Relaxed structures: InAs

One point defect at a time was put into strained InAs: As vacancy; In vacancy; H interstitial. The perfect cell has 36 atoms. Its lattice was held, and the atoms relaxed.

InAs (P3m1), under +2% of biaxial strain in the (0001) plane, relaxed in PBEsol (Quantum ESPRESSO):
{"group": "P3m1", "cell": {"a": 4.382, "c": 6.977}, "sites": [["As", "1b", "1/3", "2/3", 0.3779], ["As", "1c", "2/3", "1/3", 0.8778], ["In", "1b", "1/3", "2/3", 0.9977], ["In", "1c", "2/3", "1/3", 0.4976]]}

A neutral As vacancy in InAs (P3m1), under +2% of biaxial strain in the (0001) plane, 36-atom cell, relaxed in PBEsol (Quantum ESPRESSO):
{"group": "R3m", "cell": {"a": 13.146, "c": 20.93}, "sites": [["As", "3a", 0, 0, 0.4011], ["As", "3a", 0, 0, 0.7358], ["As", "9b", 0.1056, 0.2111, 0.9093], ["As", "9b", 0.1104, 0.2209, 0.2327], ["As", "9b", 0.111, 0.2221, 0.5694], ["As", "18c", 0.0002, 0.3296, 0.7355], ["In", "3a", 0, 0, 0.2746], ["In", "3a", 0, 0, 0.6089], ["In", "3a", 0, 0, 0.9777], ["In", "9b", 0.1084, 0.5542, 0.7718], ["In", "9b", 0.1087, 0.2174, 0.7813], ["In", "9b", 0.1102, 0.2204, 0.4434], ["In", "18c", 0.0002, 0.3349, 0.608]]}

A neutral In vacancy in InAs (P3m1), under +2% of biaxial strain in the (0001) plane, 36-atom cell, spin-polarized, relaxed in PBEsol (Quantum ESPRESSO):
{"group": "R3m", "cell": {"a": 13.146, "c": 20.93}, "sites": [["As", "3a", 0, 0, 0.0506], ["As", "3a", 0, 0, 0.4039], ["As", "3a", 0, 0, 0.7387], ["As", "9b", 0.104, 0.2081, 0.9082], ["As", "9b", 0.1103, 0.2206, 0.2349], ["As", "9b", 0.1106, 0.5553, 0.238], ["As", "18c", 0.0007, 0.3336, 0.7376], ["In", "3a", 0, 0, 0.2772], ["In", "3a", 0, 0, 0.612], ["In", "9b", 0.1059, 0.2118, 0.1068], ["In", "9b", 0.1109, 0.5555, 0.4481], ["In", "9b", 0.1111, 0.5555, 0.1112], ["In", "18c", 0.0021, 0.3379, 0.6099]]}

A neutral H interstitial in InAs (P3m1), under +2% of biaxial strain in the (0001) plane, 36-atom cell, relaxed in PBEsol (Quantum ESPRESSO):
37
Lattice="6.5728 -3.7948 6.9768 -6.5728 -3.7948 6.9768 0 -7.5896 -6.9768" pbc="T T T"
As -2.194 -8.84 -4.329
As 2.191 -8.828 -4.325
As 0.016 -5.016 -4.336
As -0.021 -10.085 -0.86
As 4.403 -10.085 -0.86
As -4.382 -10.079 -0.834
As -2.173 -6.28 -0.817
As 2.191 -6.301 -0.835
As 0.008 -2.478 -0.833
In 2.191 -8.851 -0.108
In -2.196 -8.816 -0.015
In 0.022 -5.006 -0.032
As 2.191 -9.25 2.527
As 0.004 -12.634 2.648
As -2.206 -8.811 2.641
As -4.382 -5.017 2.618
As -0.063 -4.982 2.619
As 4.445 -4.982 2.619
H 2.191 -7.753 3.054
In -0.105 -10.153 3.527
In 4.487 -10.153 3.527
In -4.382 -10.094 3.48
In -2.217 -6.292 3.5
In -0.012 -2.476 3.476
In 2.191 -5.791 3.65
As -2.199 -6.273 6.144
As -0.018 -10.075 6.16
As 2.191 -6.248 6.22
In -2.213 -8.801 6.944
In 2.191 -8.826 6.936
In 0.005 -12.61 6.962
In -4.382 -5.012 6.978
In -0.024 -4.997 6.986
In 4.406 -4.997 6.986
In 0.027 -10.087 10.477
In -2.179 -6.271 10.452
In 2.191 -6.299 10.473
